Orthorhombic Nb4Zn3Al6Si3 from first principles

Nb4Zn3Al6Si3 was modelled from Nb4Zn3Ga6Si3 (Pmm2; itself made from Nb2Ga3Al3 by substitution) by replacing Ga by Al.

How was it computed?
We optimised the atoms and lattice with plane-wave PBEsol in VASP, keeping the symmetry. For comparison we relaxed it with the machine-learned potential PET-OMat-S.

Computing times, on virtual CPUs of a shared server
Method | k-points | One run
PBEsol (VASP) | 9×4×4 | 6.2 min on 2 CPUs
PET-OMat-S | n/a | under 1 s on 1 CPU
One run is the wall time to compute the 16-atom cell from scratch, at fixed geometry with those k-points, plus any analysis of its bands, orbitals and charges, which differs between methods.

A machine-learned potential finds that this structure, once disturbed, distorts and gains at least 7 meV per atom. The density of states is a broadened average over interpolated bands, and can be 20% or more from the value at the Fermi level itself.

Where are the atoms?
The crystal is orthorhombic, Pmm2 (No. 25), with a = 3.703 Å, b = 7.460 Å, c = 8.686 Å. Its sites are Si 2g (0, 0.249, 0.765), 1d (1/2, 1/2, 0.243); Zn 1c (1/2, 0, 0.239), 2h (1/2, 0.250, 0.001); Al 1a (0, 0, 0.491), 1a (0, 0, 0.007), 2h (1/2, 0.250, 0.497), 1b (0, 1/2, 0.501), 1b (0, 1/2, 0.998); Nb 2g (0, 0.262, 0.252), 1c (1/2, 0, 0.744), 1d (1/2, 1/2, 0.745).

What is known of its stability?
At 0 K, PET-OMat-S finds no imaginary vibration in a supercell of 32 atoms.

What does the calculation predict?
Method | Formation energy (eV/atom) | Volume per atom (Å³) | Bulk modulus (GPa) | Density of states within 0.4 eV of E_F (states/eV per atom)
PBEsol | −0.367 | 15.00 | n/a | 0.27
PET-OMat-S | −0.327 | 15.45 | 129 | n/a

It has no band gap in PBEsol, and the states at the Fermi level are mainly Nb d. Local-orbital PBE in the program CP2K has no result, as it failed a test of convergence.